Crystal record: MoZr2Se6 (C2/m)

MoZr2Se6 was derived from MoSn2Se6 (C2/m; itself made from SnSe2 by substitution) by replacing Sn by Zr.

rVV10: plane-wave DFT (our DFT code), gave the structure
HSEsol: hybrid DFT (our DFT code), at the rVV10 geometry

Computing times, on virtual CPUs of a shared Intel Xeon (Granite Rapids) server
Method | k-points | One run
rVV10 (our DFT code) | 8×6×8 | 2 min on 8 CPUs
r2SCAN (VASP) | 8×6×8 | not given
HSEsol (our DFT code) | 5×3×5 | 8 min on 8 CPUs
One run is the wall time to compute the 9-atom cell from scratch, at fixed geometry with those k-points, plus any analysis of its bands, orbitals and charges, which differs between methods.

A machine-learned potential finds that this structure, once disturbed, distorts and gains at least 25 meV per atom. The density of states is a broadened average over interpolated bands, and can be 20% or more from the value at the Fermi level itself. Bulk MoZr2Se6 was computed with parallel spins. At its relaxed geometry under rVV10, the lower of two antiparallel starts ends about 15 meV per magnetic atom lower, so the moment, gap and stability given are not the ground state's. The geometry comes from the rVV10 functional, which tends to make lattice constants too large, by up to about 3%.

The crystal is monoclinic (C2/m). Its primitive cell in JSON:
{"lattice_angstrom": [[0.0, 3.6823, 0.0], [0.0064, 0.0, 6.1863], [9.5783, -1.8412, 0.0152]], "species": ["Se", "Se", "Se", "Se", "Se", "Se", "Mo", "Zr", "Zr"], "fractional": [[0.5509, 0.7391, 0.1018], [0.4491, 0.2609, 0.8982], [0.2215, 0.7377, 0.4429], [0.1064, 0.2701, 0.2129], [0.8936, 0.7299, 0.7871], [0.7785, 0.2623, 0.5571], [0.0, 0.0, 0.0], [0.6626, 0.0023, 0.3251], [0.3374, 0.9977, 0.6749]]}

Formation energy (eV/atom): rVV10 gives −0.947
Spin moment per atom (μB): rVV10 gives 0.16, HSEsol gives 0.22
Volume per atom (Å³): rVV10 gives 24.24
Density of states at E_F (states/eV per atom): rVV10 gives 0.48

It has no band gap in rVV10, and the states at the Fermi level are mainly Mo d and Se p. Local-orbital LDA in the program SIESTA disagrees on the spin moment per atom, giving 0.00 μB.